Relaxed structures: VPt3Te8

One point defect at a time was put into VPt3Te8: Te vacancy (site 1 of 4); Pt vacancy (site 2 of 2). The perfect cell has 36 atoms. Its lattice was held, and the atoms relaxed.

VPt3Te8 (P-3m1), spin-polarized, relaxed in rVV10:
{"group": "P-3m1", "cell": {"a": 4.081, "c": 22.369}, "sites": [["Pt", "1b", 0, 0, 0.5], ["Pt", "2c", 0, 0, 0.2546], ["Te", "2d", "1/3", "2/3", 0.1909], ["Te", "2d", "1/3", "2/3", 0.437], ["Te", "2d", "1/3", "2/3", 0.6831], ["Te", "2d", "1/3", "2/3", 0.9323], ["V", "1a", 0, 0, 0]]}

A neutral Te vacancy (site 1 of 4) in VPt3Te8 (P-3m1), 36-atom cell, spin-polarized, relaxed in rVV10:
{"group": "P31m", "cell": {"a": 7.068, "c": 22.369}, "sites": [["Pt", "3c", 0, 0.3337, 0.4996], ["Pt", "3c", 0, 0.3341, 0.7428], ["Pt", "3c", 0, 0.3349, 0.2565], ["Te", "1a", 0, 0, 0.3176], ["Te", "1a", 0, 0, 0.5624], ["Te", "1a", 0, 0, 0.8056], ["Te", "2b", "1/3", "2/3", 0.0712], ["Te", "2b", "1/3", "2/3", 0.319], ["Te", "2b", "1/3", "2/3", 0.5626], ["Te", "2b", "1/3", "2/3", 0.8067], ["Te", "3c", 0, 0.667, 0.6807], ["Te", "3c", 0, 0.6671, 0.4366], ["Te", "3c", 0, 0.6718, 0.1926], ["Te", "3c", 0, 0.6937, 0.9365], ["V", "3c", 0, 0.3741, 0.9972]]}

A neutral Pt vacancy (site 2 of 2) in VPt3Te8 (P-3m1), 36-atom cell, spin-polarized, relaxed in rVV10:
{"group": "P-31m", "cell": {"a": 7.068, "c": 22.369}, "sites": [["Pt", "2d", "1/3", "2/3", 0.5], ["Pt", "2e", 0, 0, 0.2579], ["Pt", "4h", "1/3", "2/3", 0.258], ["Te", "6k", 0, 0.3322, 0.1951], ["Te", "6k", 0, 0.3331, 0.9321], ["Te", "6k", 0, 0.3339, 0.4372], ["Te", "6k", 0, 0.3361, 0.6782], ["V", "1a", 0, 0, 0], ["V", "2c", "1/3", "2/3", 0]]}
